Crystal record: VCr2Rh9 (P-3m1)

VCr2Rh9 was modelled from CrRh3 (Pm-3m) by replacing 33.3% of the Cr by Mo in an ordered pattern, then replacing Mo by V.

Our DFT code relaxed the cell in r2SCAN, with our DFT code's soft PAW datasets, plane waves to 500 eV, Gaussian smearing of 0.1 eV. That geometry also served for PBEsol+SOC (VASP). A copy was also relaxed with PBEsol (our DFT code).

Computing times, on virtual CPUs of a shared AMD EPYC server
Method | k-points | One run
r2SCAN (our DFT code) | 7×7×5 | 2.2 min on 1 CPU
PBEsol (our DFT code) | 7×7×5 | 55 s on 1 CPU
PBEsol+SOC (VASP) | 7×7×5 | not given
PBEsol+DMFT (w2dynamics) | 8×8×6 | not given
One run is the wall time to compute the 12-atom cell from scratch, at fixed geometry with those k-points, plus any analysis of its bands, orbitals and charges, which differs between methods. DMFT's k-points and times are for primitive cells, which can have fewer atoms, and one run covers its bands and all the iterations of its loop.

r2SCAN tends to overstate a metal's moments. The density of states is a broadened average over interpolated bands, and can be 20% or more from the value at the Fermi level itself. Bulk VCr2Rh9 was computed with parallel spins. At its relaxed geometry under PBEsol, the lower of two antiparallel starts ends about 50 meV per magnetic atom higher, and no other order was tried. That test may not hold for r2SCAN, which finds much larger moments.

The crystal is trigonal, P-3m1 (No. 164), with a = 5.348 Å, c = 6.547 Å. Its sites are V 1a (0, 0, 0); Cr 2d (2/3, 1/3, 0.331); Rh 3e (0, 1/2, 0), 6i (0.1659, 0.3318, 0.331).

At 0 K, r2SCAN finds no imaginary vibration at the zone centre.

Formation energy (eV/atom): r2SCAN gives −0.232, PBEsol gives −0.205
Spin moment per atom (μB): r2SCAN gives 0.28, PBEsol gives 0.21, PBEsol+SOC gives 0.22
Volume per atom (Å³): r2SCAN gives 13.51, PBEsol gives 13.14
Bulk modulus (GPa): PBEsol gives 277
Density of states within 0.4 eV of E_F (states/eV per atom): r2SCAN gives 0.91, PBEsol gives 0.93, PBEsol+SOC gives 0.98

It has no band gap in r2SCAN, and the states at the Fermi level are mainly Rh d. The hybrid HSE06 in our DFT code has no result, as its electronic state failed the program's own checks. The hybrid HISS in our DFT code has no result, as its electronic state failed the program's own checks. Dynamical mean-field theory (PBEsol+DMFT in w2dynamics; U = 4.5 eV and J = 0.7 eV on Cr d; U = 4.5 eV and J = 0.67 eV on Rh d; U = 4.9 eV and J = 0.64 eV on V d) describes the paramagnet at 600 K. Such results depend on U and J. The paramagnet is a metal whose quasiparticles are damped, so its mass enhancement is rough. It has a mass enhancement of 2.5 and unscreened d moments of up to 1.9 μB.